Computed properties of CaLaPdZn (Amm2)

CaLaPdZn was built from CaLaPdCu (Amm2) by replacing Cu by Zn.

How was it computed?
We optimised the atoms and lattice with plane-wave r2SCAN in our DFT code, keeping the symmetry. For comparison we relaxed it with PBEsol (our DFT code).

Computing times, on virtual CPUs of a shared AMD EPYC server
Method | k-points | One run
r2SCAN (our DFT code) | 9×10×10 | 93 s on 1 CPU
PBEsol (our DFT code) | 9×10×10 | 64 s on 1 CPU
TPSS (VASP) | 9×10×10 | not given
OFR2 (VASP) | 9×10×10 | not given
HSE06 (our DFT code) | 7×8×8 | 1.8 min on 4 CPUs
HSEsol (our DFT code) | 7×8×8 | 96 s on 4 CPUs
One run is the wall time to compute the 4-atom cell from scratch, at fixed geometry with those k-points, plus any analysis of its bands, orbitals and charges, which differs between methods.

The plasma energy is the unscreened one, from the bands' slopes on the Fermi surface, which was sampled on a fine grid of its own, and not on the k-mesh. It is not the plasmon's energy, which is shifted by transitions between bands. Among metals that have been measured, Drude fits to optical data mostly come within 10% of such values for simple and noble metals. They are up to about 40% lower for transition metals and their compounds, and lower still for strongly correlated ones. The mean over directions is a root mean square. The resistivity is only the part that phonons cause in a perfect, ordered crystal, by the Boltzmann equation with harmonic phonons and no thermal expansion. In tests, half of 74 compounds measured 1.1 to 2 times r2SCAN's value, or 1.2 to 2.1 times PBEsol's, in part from their defects. A quarter measured more, carbides often several times as much, and a few about a third less than was computed. The mean over directions is the inverse of the mean conductivity, and is near a polycrystal's value.

Where are the atoms?
The crystal is orthorhombic (Amm2). Its primitive cell in fractional coordinates:
a, b, c = 4.292, 6.186, 6.186 Å; α, β, γ = 38.82°, 90°, 90°
Ca 0 0.0018 0.0018
Zn 0.5 0.4309 0.4309
Pd 0 0.287 0.287
La 0.5 0.7222 0.7222

What does the calculation predict?
Property | r2SCAN | PBEsol
Formation energy (eV/atom) | −0.548 | −0.496
Volume per atom (Å³) | 25.74 | 24.69
Resistivity from phonons at 300 K (mean over directions), in μΩ cm | 66.4 | 53.3
Drude plasma energy (mean over directions), in eV | 3.16 | 3.20

It has no band gap in r2SCAN. It has none in HSE06 or HSEsol either.

What is known of its stability?
At 0 K, r2SCAN finds no imaginary vibration in a supercell of 192 atoms.